Relaxed structures: Ba2SrTi3O9

One point defect at a time was put into Ba2SrTi3O9: Ti vacancy (site 1 of 3); Ba vacancy (site 1 of 2); Sr-on-Ba antisite (site 1 of 2). The perfect cell has 30 atoms. Its lattice was held, and the atoms relaxed.

A neutral Ba vacancy (site 1 of 2) in Ba2SrTi3O9 (Amm2), 30-atom cell, spin-polarized, relaxed in PBEsol (VASP):
29
Lattice="-5.6065 -3.9352 0 -5.6065 3.9352 0 2.8033 0 -8.4207" pbc="T T T"
Ti -5.612 -1.966 -8.39
Ba -2.805 0 -8.419
Ti -5.612 1.966 -8.39
O -4.238 -1.933 -7.053
O -1.365 -1.935 -7.056
O -4.238 1.933 -7.053
O -1.365 1.935 -7.056
Ti -2.807 -1.987 -5.585
O -8.407 0 -5.567
Ba -5.638 0 -5.614
O -2.8 0 -5.629
Ba 0.033 0 -5.643
Ti -2.807 1.987 -5.585
O -4.173 -1.959 -4.247
O -1.428 -1.955 -4.246
O -4.173 1.959 -4.247
O -1.428 1.955 -4.246
O -5.611 0 -2.852
O 0.01 0 -2.895
Sr -8.453 0 -2.758
Sr -2.77 0 -2.78
Ti -5.612 -1.998 -2.711
Ti -5.612 1.998 -2.711
O -7.045 -1.936 -1.514
O -4.166 -1.933 -1.514
O -7.045 1.936 -1.514
O -4.166 1.933 -1.514
O -8.371 0 -0.105
O -2.841 0 -0.104

A neutral Sr-on-Ba antisite (site 1 of 2) in Ba2SrTi3O9 (Amm2), 30-atom cell, relaxed in PBEsol (VASP):
30
Lattice="-5.6065 -3.9352 0 -5.6065 3.9352 0 2.8033 0 -8.4207" pbc="T T T"
Ti -5.606 -1.967 -8.382
Sr -8.409 0 -8.372
Ba -2.803 0 -8.411
Ti -5.606 1.967 -8.382
O -4.21 -1.994 -7.103
O -1.396 -1.992 -7.102
O -4.21 1.994 -7.103
O -1.396 1.992 -7.102
O -8.407 0 -5.682
Ba -5.604 0 -5.602
O -2.805 0 -5.646
Ba -0.002 0 -5.608
Ti -2.803 -1.975 -5.528
Ti -2.803 1.975 -5.528
O -4.177 -1.982 -4.251
O -1.429 -1.976 -4.252
O -4.177 1.982 -4.251
O -1.429 1.976 -4.252
Sr -8.414 0 -2.757
O -5.596 0 -2.847
Sr -2.799 0 -2.764
O -0.011 0 -2.847
Ti -5.607 -1.977 -2.734
Ti -5.607 1.977 -2.734
O -7.014 -1.982 -1.487
O -4.202 -1.991 -1.485
O -7.014 1.982 -1.487
O -4.202 1.991 -1.485
O -8.416 0 -0.109
O -2.797 0 -0.116
